Relaxed structures: RuRhAl2

One point defect at a time was put into RuRhAl2: Ru vacancy; Rh-on-Ru antisite. The perfect cell has 32 atoms. Its lattice was held, and the atoms relaxed.

RuRhAl2 (P4/mmm), relaxed in PBEsol (VASP):
{"group": "P4/mmm", "cell": {"a": 2.971, "c": 5.952}, "sites": [["Al", "2g", 0, 0, 0.2553], ["Rh", "1c", 0.5, 0.5, 0], ["Ru", "1d", 0.5, 0.5, 0.5]]}

A neutral Ru vacancy in RuRhAl2 (P4/mmm), 32-atom cell, relaxed in PBEsol (VASP):
{"group": "I4/mmm", "cell": {"a": 8.403, "c": 11.903}, "sites": [["Al", "16n", 0, 0.2492, 0.122], ["Al", "16n", 0, 0.2516, 0.3778], ["Rh", "4d", 0, 0.5, 0.25], ["Rh", "4e", 0, 0, 0.2497], ["Rh", "8f", 0.25, 0.25, 0.25], ["Ru", "2b", 0, 0, 0.5], ["Ru", "4c", 0, 0.5, 0], ["Ru", "8h", 0.2484, 0.2484, 0]]}

A neutral Rh-on-Ru antisite in RuRhAl2 (P4/mmm), 32-atom cell, relaxed in PBEsol (VASP):
{"group": "I4/mmm", "cell": {"a": 8.403, "c": 11.903}, "sites": [["Al", "16n", 0, 0.2501, 0.3781], ["Al", "16n", 0, 0.2516, 0.1228], ["Rh", "2a", 0, 0, 0], ["Rh", "4d", 0, 0.5, 0.25], ["Rh", "4e", 0, 0, 0.2489], ["Rh", "8f", 0.25, 0.25, 0.25], ["Ru", "2b", 0, 0, 0.5], ["Ru", "4c", 0, 0.5, 0], ["Ru", "8h", 0.249, 0.249, 0]]}
